Tetragonal BaAu2SnGe from first principles

BaAu2SnGe was modelled from BaAg2Sn2 (I4/mmm) by replacing 50% of the Sn by Ge in an ordered pattern, then replacing Ag by Au.

How was it computed?
The geometry is from r2SCAN (our DFT code, 500 eV cutoff) under symmetry constraints. Values from PBEsol (our DFT code), the machine-learned potential PET-OMAD-S and the hybrid HSEsol (our DFT code) follow a separate relaxation.

Computing times, on virtual CPUs of a shared AMD EPYC server
Method | k-points | One run
r2SCAN (our DFT code) | 10×10×10 | 2.5 min on 1 CPU
r2SCAN (VASP) | 10×10×10 | not given
PBEsol (our DFT code) | 10×10×10 | 2.2 min on 1 CPU
r2SCAN+SOC (our DFT code) | 10×10×10 | 3.3 min on 2 CPUs
HSE06 (our DFT code) | 8×8×8 | 2.2 min on 8 CPUs
HSEsol (our DFT code) | 8×8×8 | 2.7 min on 8 CPUs
PET-OMAD-S | n/a | under 1 s on 1 CPU
One run is the wall time to compute the 5-atom cell from scratch, at fixed geometry with those k-points, plus any analysis of its bands, orbitals and charges, which differs between methods.

HSEsol tends to make a metal's bands too wide and its moments too large, so a GGA is often nearer to measurement. HSEsol is HSE06's screened hybrid on PBEsol in place of PBE. The density of states is a broadened average over interpolated bands, and can be 20% or more from the value at the Fermi level itself.

Where are the atoms?
The crystal is tetragonal (I4mm). Its primitive cell in POSCAR format:
BaAu2SnGe
1.0
-2.3897 2.3897 -5.4269
-2.3898 -2.3898 -5.4269
-4.7795 0 0
Au Ge Sn Ba
2 1 1 1
Direct
0.2433 0.2433 0.2567
0.7433 0.7433 0.7567
0.6344 0.6344 0.3656
0.3762 0.3762 0.6238
0.0027 0.0027 0.9973

What is known of its stability?
At 0 K, PBEsol finds it unstable, with imaginary vibration at the zone centre (down to 26i cm⁻¹).

What does the calculation predict?
Property | Method and value
Formation energy (eV/atom) | r2SCAN gives −0.559, PBEsol gives −0.564, PET-OMAD-S gives −0.545
Volume per atom (Å³) | r2SCAN gives 24.79, PBEsol gives 24.01, PET-OMAD-S gives 23.94, HSEsol gives 23.79
Density of states at E_F (states/eV per atom) | r2SCAN gives 0.37, PBEsol gives 0.39, HSEsol gives 0.31
Highest phonon at Γ (cm⁻¹) | PBEsol gives 172, PET-OMAD-S gives 174

It has no band gap in r2SCAN. It has none in HSE06 or HSEsol either.